Relaxed structures: InGa2Al3P6

In InGa2Al3P6, one Ga atom in 6 was replaced by B or Ge. All runs used one cell of 36 atoms, in which the atoms and the lattice relaxed.

InGa2Al3P6 (P1), relaxed in r2SCAN (our DFT code):
36
Lattice="-3.7246 -2.7734 -7.4376 2.4518 5.5448 -7.4312 6.1772 -8.319 0.0047" pbc="T T T"
P 4.277 -3.315 -12.912
Ga -0.017 -1.851 -12.348
Ga -0.017 3.694 -12.348
P 1.824 -0.481 -11.765
Al 3.679 -7.407 -11.149
Al 3.678 -1.861 -11.148
P -0.645 2.292 -10.535
Ga 1.196 -4.624 -9.953
Ga 1.196 0.922 -9.952
P 3.08 -8.861 -9.385
P 3.08 -3.315 -9.384
P 3.079 2.231 -9.384
Al 4.932 -4.619 -8.696
Al -1.245 -1.846 -8.701
P 0.5 -5.913 -8.093
P 6.676 -3.14 -8.087
P 0.5 -0.367 -8.093
In 2.453 -7.387 -7.433
In 2.452 -1.842 -7.432
In 2.452 3.704 -7.432
P 4.405 -5.913 -6.771
P -1.772 -3.139 -6.776
P 4.405 -0.367 -6.77
Al -0.027 -4.619 -6.168
Al 6.149 -1.846 -6.163
Al -0.027 0.927 -6.168
P 1.825 -3.314 -5.48
P 1.825 2.232 -5.48
Ga 3.708 -4.624 -4.911
P 5.548 -3.254 -4.328
P -0.629 -0.48 -4.333
Al 1.226 -1.861 -3.716
P 3.081 -6.026 -3.099
P 3.08 -0.48 -3.098
Ga 4.921 -7.396 -2.516
Al 2.48 -4.618 -1.264

InGa2Al3P6 (P1), relaxed in PBEsol (our DFT code):
36
Lattice="-3.716 -2.7673 -7.4202 2.4437 5.532 -7.4124 6.1612 -8.3004 0.0056" pbc="T T T"
P 4.265 -3.307 -12.881
Ga -0.02 -1.847 -12.318
Ga -0.021 3.686 -12.317
P 1.815 -0.481 -11.735
Al 3.667 -7.388 -11.121
Al 3.667 -1.855 -11.12
P -0.643 2.286 -10.511
Ga 1.193 -4.614 -9.929
Ga 1.192 0.919 -9.929
P 3.069 -8.841 -9.36
P 3.069 -3.307 -9.36
P 3.068 2.226 -9.359
Al 4.918 -4.611 -8.674
Al -1.243 -1.844 -8.68
P 0.5 -5.9 -8.075
P 6.661 -3.134 -8.068
P 0.5 -0.366 -8.074
In 2.445 -7.371 -7.415
In 2.445 -1.838 -7.414
In 2.444 3.695 -7.413
P 4.389 -5.9 -6.752
P -1.771 -3.133 -6.759
P 4.389 -0.367 -6.752
Al -0.029 -4.61 -6.153
Al -0.029 0.923 -6.152
Al 6.131 -1.844 -6.146
P 1.821 -3.306 -5.468
P 1.82 2.227 -5.467
Ga 3.696 -4.613 -4.898
P 5.531 -3.247 -4.315
P -0.63 -0.48 -4.322
Al 1.222 -1.854 -3.707
P 3.074 -6.013 -3.092
P 3.074 -0.48 -3.091
Ga 4.909 -7.38 -2.51
Al 2.474 -4.61 -1.261

InGa2Al3P6 (P1), relaxed in LDA (CP2K):
36
Lattice="-3.6905 -2.7483 -7.3693 2.4236 5.494 -7.3599 6.1158 -8.2435 0.0071" pbc="T T T"
P 4.226 -3.284 -12.788
Ga -0.024 -1.835 -12.231
Ga -0.025 3.661 -12.231
P 1.8 -0.478 -11.654
Al 3.637 -7.337 -11.042
Al 3.636 -1.842 -11.041
P -0.643 2.271 -10.435
Ga 1.182 -4.582 -9.86
Ga 1.181 0.913 -9.859
P 3.048 -8.78 -9.296
P 3.047 -3.284 -9.295
P 3.046 2.211 -9.294
Al 4.879 -4.58 -8.611
Al -1.236 -1.831 -8.619
P 0.492 -5.86 -8.018
P 6.607 -3.113 -8.009
P 0.491 -0.364 -8.017
In 2.425 -7.321 -7.362
In 2.425 -1.825 -7.362
In 2.424 3.67 -7.361
P 4.358 -5.86 -6.705
P -1.757 -3.112 -6.712
P 4.357 -0.365 -6.704
Al -0.03 -4.579 -6.111
Al 6.085 -1.831 -6.102
Al -0.03 0.917 -6.11
P 1.802 -3.283 -5.428
P 1.802 2.212 -5.427
Ga 3.667 -4.581 -4.863
P 5.491 -3.225 -4.285
P -0.624 -0.476 -4.293
Al 1.212 -1.841 -3.681
P 3.048 -5.972 -3.068
P 3.048 -0.476 -3.067
Ga 4.873 -7.329 -2.491
Al 2.455 -4.578 -1.251

B substituting for Ga in InGa2Al3P6 (P1), 1 in 6, relaxed in r2SCAN (our DFT code):
36
Lattice="-3.6888 -2.7485 -7.3711 2.4253 5.4938 -7.3629 6.1152 -8.2432 0.0056" pbc="T T T"
P 4.226 -3.286 -12.731
Ga -0.025 -1.796 -12.165
Ga -0.001 3.615 -12.202
P 1.711 -0.321 -11.436
Al 3.714 -7.338 -11.027
Al 3.585 -1.8 -11.002
P -0.416 2.116 -10.378
B 1.176 0.911 -9.866
Ga 1.176 -4.59 -9.817
P 2.818 2.044 -9.381
P 3.046 -8.776 -9.302
P 3.081 -3.32 -9.284
Al -1.186 -1.778 -8.659
Al 4.944 -4.632 -8.635
Al 4.789 0.908 -8.625
P 0.585 -0.219 -8.257
P 0.414 -5.87 -7.976
P 6.619 -3.099 -8.025
In 2.431 -1.769 -7.398
In 2.44 3.642 -7.436
In 2.386 -7.341 -7.349
P -1.748 -3.084 -6.753
P 4.345 -5.87 -6.72
P 4.375 -0.327 -6.654
Al 0.005 0.924 -6.214
Al 6.095 -1.829 -6.09
Al -0.065 -4.566 -6.042
P 1.814 -3.268 -5.466
P 1.81 2.228 -5.449
Ga 3.691 -4.57 -4.87
P -0.603 -0.471 -4.363
P 5.531 -3.225 -4.252
Al 1.156 -1.906 -3.678
P 3.041 -5.962 -3.073
P 3.012 -0.522 -3.05
Ga 4.879 -7.33 -2.535

B substituting for Ga in InGa2Al3P6 (P1), 1 in 6, relaxed in PBEsol (our DFT code):
36
Lattice="-3.678 -2.7409 -7.3497 2.4189 5.4784 -7.3417 6.0987 -8.2206 0.005" pbc="T T T"
P 4.217 -3.278 -12.69
Ga -0.002 3.6 -12.162
Ga -0.027 -1.788 -12.123
P 1.7 -0.314 -11.391
Al 3.709 -7.313 -10.994
Al 3.57 -1.788 -10.97
P -0.402 2.101 -10.344
Ga 1.175 -4.575 -9.784
B 1.174 0.908 -9.838
P 2.801 2.029 -9.358
P 3.036 -8.752 -9.275
P 3.076 -3.311 -9.255
Al 4.936 -4.626 -8.612
Al -1.178 -1.771 -8.633
Al 4.773 0.904 -8.603
P 0.591 -0.213 -8.246
P 0.412 -5.854 -7.951
P 6.605 -3.09 -8.006
In 2.429 -1.757 -7.38
In 2.436 3.629 -7.421
In 2.376 -7.324 -7.328
P 4.327 -5.856 -6.7
P -1.746 -3.075 -6.734
P 4.364 -0.321 -6.629
Al 0.006 0.919 -6.204
Al 6.079 -1.826 -6.072
Al -0.067 -4.556 -6.018
P 1.813 -3.255 -5.457
P 1.805 2.224 -5.436
Ga 3.682 -4.555 -4.856
P -0.6 -0.472 -4.357
P 5.517 -3.215 -4.235
Al 1.151 -1.904 -3.666
P 3.035 -5.946 -3.067
P 3.003 -0.525 -3.041
Ga 4.867 -7.312 -2.535

B substituting for Ga in InGa2Al3P6 (P1), 1 in 6, relaxed in LDA (CP2K):
36
Lattice="-3.6532 -2.7224 -7.2999 2.3985 5.4413 -7.2899 6.0534 -8.1649 0.0071" pbc="T T T"
P 4.177 -3.255 -12.6
Ga -0.008 3.577 -12.079
Ga -0.032 -1.777 -12.04
P 1.687 -0.313 -11.315
Al 3.676 -7.263 -10.917
Al 3.541 -1.776 -10.892
P -0.407 2.089 -10.272
B 1.162 0.902 -9.77
Ga 1.163 -4.544 -9.717
P 2.781 2.017 -9.292
P 3.015 -8.693 -9.212
P 3.054 -3.288 -9.192
Al -1.173 -1.76 -8.573
Al 4.897 -4.594 -8.549
Al 4.734 0.898 -8.54
P 0.581 -0.214 -8.185
P 0.405 -5.815 -7.896
P 6.551 -3.07 -7.947
In 2.415 3.605 -7.367
In 2.357 -7.274 -7.277
In 2.408 -1.747 -7.327
P 4.297 -5.816 -6.653
P -1.732 -3.055 -6.688
P 4.332 -0.321 -6.583
Al 0.004 0.912 -6.161
Al -0.068 -4.526 -5.979
Al 6.032 -1.814 -6.029
P 1.794 -3.233 -5.416
P 1.786 2.209 -5.396
Ga 3.652 -4.524 -4.821
P -0.596 -0.469 -4.327
P 5.477 -3.193 -4.207
Al 1.141 -1.89 -3.64
P 3.009 -5.905 -3.042
P 2.977 -0.52 -3.017
Ga 4.831 -7.262 -2.515

Ge substituting for Ga in InGa2Al3P6 (P1), 1 in 6, relaxed in r2SCAN (our DFT code):
36
Lattice="-3.7074 -2.7726 -7.4449 2.4671 5.5365 -7.4493 6.2064 -8.3327 -0.018" pbc="T T T"
P 4.34 -3.34 -12.949
Ga 0.013 -1.872 -12.376
P 1.891 -0.521 -11.832
Al 3.717 -7.427 -11.185
Al 3.741 -1.894 -11.183
P 5.551 -6.011 -10.569
Ga 1.234 -4.644 -9.984
Ge 1.209 0.908 -9.988
P 3.129 -8.874 -9.418
P 3.121 -3.333 -9.416
P 3.12 2.23 -9.404
Al 4.97 -4.626 -8.712
Al -1.231 -1.856 -8.728
P 0.53 -5.924 -8.12
P 6.716 -3.149 -8.117
P 0.512 -0.374 -8.081
In 2.488 -7.403 -7.459
In 2.493 -1.853 -7.464
In 2.456 3.7 -7.441
P 4.444 -5.925 -6.796
P -1.744 -3.145 -6.797
P 4.441 -0.376 -6.789
Al 0.007 -4.624 -6.206
Al 6.188 -1.862 -6.186
Al -0.017 0.938 -6.165
P 1.848 -3.317 -5.504
P 1.844 2.229 -5.483
Ga 3.732 -4.635 -4.936
Ga -2.445 -1.845 -4.939
P 5.579 -3.269 -4.355
P -0.613 -0.475 -4.335
Al 1.242 -1.862 -3.746
P 3.107 -6.032 -3.114
P 3.098 -0.492 -3.11
Ga 4.948 -7.409 -2.536
Al 2.501 -4.639 -1.274

Ge substituting for Ga in InGa2Al3P6 (P1), 1 in 6, relaxed in PBEsol (our DFT code):
36
Lattice="-3.6885 -2.7586 -7.4195 2.4548 5.5286 -7.4315 6.1752 -8.3109 -0.0107" pbc="T T T"
P 4.311 -3.312 -12.902
Ga 0 -1.857 -12.33
P 1.861 -0.491 -11.774
Al 3.701 -7.4 -11.143
Al 3.718 -1.87 -11.135
P 5.554 -5.999 -10.538
Ge 1.214 0.912 -9.952
Ga 1.229 -4.626 -9.946
P 3.112 -8.84 -9.379
P 3.109 -3.322 -9.384
P 3.093 2.229 -9.38
Al 4.954 -4.613 -8.678
Al -1.227 -1.847 -8.707
P 0.522 -5.898 -8.086
P 6.688 -3.128 -8.095
P 0.528 -0.37 -8.071
In 2.467 -7.381 -7.43
In 2.496 -1.854 -7.434
In 2.442 3.701 -7.424
P 4.411 -5.904 -6.772
P -1.739 -3.124 -6.777
P 4.419 -0.365 -6.759
Al -0.001 -4.601 -6.176
Al 6.153 -1.857 -6.163
Al -0.022 0.942 -6.156
P 1.844 -3.306 -5.483
P 1.834 2.232 -5.475
Ga 3.72 -4.62 -4.915
Ga -2.431 -1.832 -4.927
P 5.555 -3.255 -4.334
P -0.611 -0.465 -4.332
Al 1.227 -1.851 -3.739
P 3.096 -6.012 -3.101
P 3.082 -0.495 -3.101
Ga 4.927 -7.388 -2.53
Al 2.485 -4.635 -1.264

Ge substituting for Ga in InGa2Al3P6 (P1), 1 in 6, relaxed in LDA (CP2K):
36
Lattice="-3.6519 -2.7245 -7.3583 2.4372 5.4929 -7.3857 6.133 -8.25 -0.0045" pbc="T T T"
P 4.285 -3.27 -12.801
Ga 0.008 -1.823 -12.232
P 1.856 -0.46 -11.677
Al 3.686 -7.331 -11.053
Al 3.697 -1.839 -11.048
P -0.595 2.302 -10.451
Ga 1.228 -4.575 -9.865
Ge 1.21 0.914 -9.879
P 3.107 -8.76 -9.303
P 3.1 -3.286 -9.313
P 3.068 2.211 -9.328
Al 4.926 -4.57 -8.61
Al -1.21 -1.82 -8.639
P 0.52 -5.84 -8.017
P 6.643 -3.095 -8.036
P 0.538 -0.354 -8.019
In 2.453 -7.317 -7.368
In 2.488 -1.833 -7.375
In 2.421 3.675 -7.381
P 4.387 -5.853 -6.721
P -1.716 -3.092 -6.729
P 4.398 -0.352 -6.708
Al 0.004 -4.554 -6.122
Al 6.11 -1.84 -6.117
Al -0.021 0.944 -6.114
P 1.837 -3.275 -5.438
P 1.818 2.222 -5.439
Ga 3.701 -4.582 -4.875
Ga -2.408 -1.812 -4.891
P 5.523 -3.225 -4.301
P -0.6 -0.455 -4.307
Al 1.216 -1.833 -3.712
P 3.081 -5.962 -3.072
P 3.057 -0.489 -3.078
Ga 4.898 -7.333 -2.509
Al 2.465 -4.603 -1.25
